Relaxed structures: Al4CO4

A uniaxial stress strained Al4CO4 along [001]. Positive strain is tensile. The atoms and the rest of the lattice relaxed, so that the only stress is the imposed one.

Al4CO4 (Cmc21), +0.75% uniaxial strain along [001], relaxed in HSE06:
{"group": "Cmc2_1", "cell": {"a": 5.724, "b": 8.529, "c": 9.165}, "sites": [["Al", "4a", 0, 0.063, 0.9993], ["Al", "4a", 0, 0.3985, 0.9197], ["Al", "8b", 0.2288, 0.3374, 0.2085], ["C", "4a", 0, 0.195, 0.8246], ["O", "4a", 0, 0.1973, 0.1529], ["O", "4a", 0, 0.4429, 0.2982], ["O", "8b", 0.2449, 0.0643, 0.5337]]}

Al4CO4 (Cmc21), +0.75% uniaxial strain along [001], relaxed in PBEsol:
{"group": "Cmc2_1", "cell": {"a": 5.751, "b": 8.527, "c": 9.188}, "sites": [["Al", "4a", 0, 0.0621, 0.9987], ["Al", "4a", 0, 0.398, 0.9198], ["Al", "8b", 0.2292, 0.3367, 0.2087], ["C", "4a", 0, 0.1945, 0.8246], ["O", "4a", 0, 0.1959, 0.1534], ["O", "4a", 0, 0.4424, 0.2986], ["O", "8b", 0.2449, 0.0651, 0.5334]]}

Al4CO4 (Cmc21), +0.75% uniaxial strain along [001], relaxed in r2SCAN:
{"group": "Cmc2_1", "cell": {"a": 5.729, "b": 8.515, "c": 9.163}, "sites": [["Al", "4a", 0, 0.0622, 0.9991], ["Al", "4a", 0, 0.3985, 0.9192], ["Al", "8b", 0.229, 0.3365, 0.2086], ["C", "4a", 0, 0.1948, 0.8246], ["O", "4a", 0, 0.1957, 0.1536], ["O", "4a", 0, 0.4424, 0.2983], ["O", "8b", 0.2452, 0.065, 0.5335]]}

Al4CO4 (Cmc21), +1.5% uniaxial strain along [001], relaxed in HSE06:
{"group": "Cmc2_1", "cell": {"a": 5.715, "b": 8.505, "c": 9.233}, "sites": [["Al", "4a", 0, 0.0633, 0.9992], ["Al", "4a", 0, 0.3985, 0.92], ["Al", "8b", 0.229, 0.338, 0.2084], ["C", "4a", 0, 0.1945, 0.8248], ["O", "4a", 0, 0.1977, 0.1521], ["O", "4a", 0, 0.4435, 0.2981], ["O", "8b", 0.2453, 0.0641, 0.5341]]}

Al4CO4 (Cmc21), +1.5% uniaxial strain along [001], relaxed in PBEsol:
{"group": "Cmc2_1", "cell": {"a": 5.742, "b": 8.503, "c": 9.256}, "sites": [["Al", "4a", 0, 0.0625, 0.9986], ["Al", "4a", 0, 0.398, 0.9202], ["Al", "8b", 0.2294, 0.3373, 0.2085], ["C", "4a", 0, 0.1941, 0.8247], ["O", "4a", 0, 0.1964, 0.1525], ["O", "4a", 0, 0.4429, 0.2985], ["O", "8b", 0.2452, 0.0649, 0.5338]]}

Al4CO4 (Cmc21), +2.25% uniaxial strain along [001], relaxed in HSE06:
{"group": "Cmc2_1", "cell": {"a": 5.707, "b": 8.482, "c": 9.301}, "sites": [["Al", "4a", 0, 0.0636, 0.9991], ["Al", "4a", 0, 0.3986, 0.9204], ["Al", "8b", 0.2292, 0.3386, 0.2082], ["C", "4a", 0, 0.1941, 0.8249], ["O", "4a", 0, 0.1981, 0.1514], ["O", "4a", 0, 0.4439, 0.298], ["O", "8b", 0.2456, 0.0639, 0.5345]]}

Al4CO4 (Cmc21), +2.25% uniaxial strain along [001], relaxed in PBEsol:
{"group": "Cmc2_1", "cell": {"a": 5.733, "b": 8.479, "c": 9.325}, "sites": [["Al", "4a", 0, 0.0628, 0.9985], ["Al", "4a", 0, 0.398, 0.9205], ["Al", "8b", 0.2296, 0.3379, 0.2084], ["C", "4a", 0, 0.1936, 0.8248], ["O", "4a", 0, 0.1968, 0.1518], ["O", "4a", 0, 0.4434, 0.2984], ["O", "8b", 0.2455, 0.0647, 0.5343]]}

Al4CO4 (Cmc21), +2.25% uniaxial strain along [001], relaxed in r2SCAN:
{"group": "Cmc2_1", "cell": {"a": 5.711, "b": 8.468, "c": 9.299}, "sites": [["Al", "4a", 0, 0.0629, 0.9989], ["Al", "4a", 0, 0.3985, 0.92], ["Al", "8b", 0.2294, 0.3377, 0.2083], ["C", "4a", 0, 0.1939, 0.8249], ["O", "4a", 0, 0.1966, 0.152], ["O", "4a", 0, 0.4434, 0.298], ["O", "8b", 0.2458, 0.0645, 0.5344]]}

Al4CO4 (Cmc21), +2.25% uniaxial strain along [001], other dimensions held, relaxed in HSE06:
{"group": "Cmc2_1", "cell": {"a": 5.733, "b": 8.552, "c": 9.301}, "sites": [["Al", "4a", 0, 0.0645, 0.9995], ["Al", "4a", 0, 0.399, 0.9205], ["Al", "8b", 0.229, 0.3393, 0.2082], ["C", "4a", 0, 0.1948, 0.8248], ["O", "4a", 0, 0.2002, 0.1507], ["O", "4a", 0, 0.444, 0.298], ["O", "8b", 0.2454, 0.0627, 0.5346]]}

Al4CO4 (Cmc21), +2.25% uniaxial strain along [001], other dimensions held, relaxed in PBEsol:
{"group": "Cmc2_1", "cell": {"a": 5.76, "b": 8.551, "c": 9.325}, "sites": [["Al", "4a", 0, 0.0637, 0.9989], ["Al", "4a", 0, 0.3984, 0.9207], ["Al", "8b", 0.2294, 0.3387, 0.2084], ["C", "4a", 0, 0.1944, 0.8247], ["O", "4a", 0, 0.199, 0.151], ["O", "4a", 0, 0.4435, 0.2985], ["O", "8b", 0.2453, 0.0634, 0.5344]]}

Al4CO4 (Cmc21), +2.25% uniaxial strain along [001], other dimensions held, relaxed in r2SCAN:
{"group": "Cmc2_1", "cell": {"a": 5.738, "b": 8.538, "c": 9.299}, "sites": [["Al", "4a", 0, 0.0638, 0.9993], ["Al", "4a", 0, 0.3989, 0.9201], ["Al", "8b", 0.2292, 0.3384, 0.2083], ["C", "4a", 0, 0.1946, 0.8248], ["O", "4a", 0, 0.1986, 0.1513], ["O", "4a", 0, 0.4435, 0.2981], ["O", "8b", 0.2456, 0.0633, 0.5345]]}
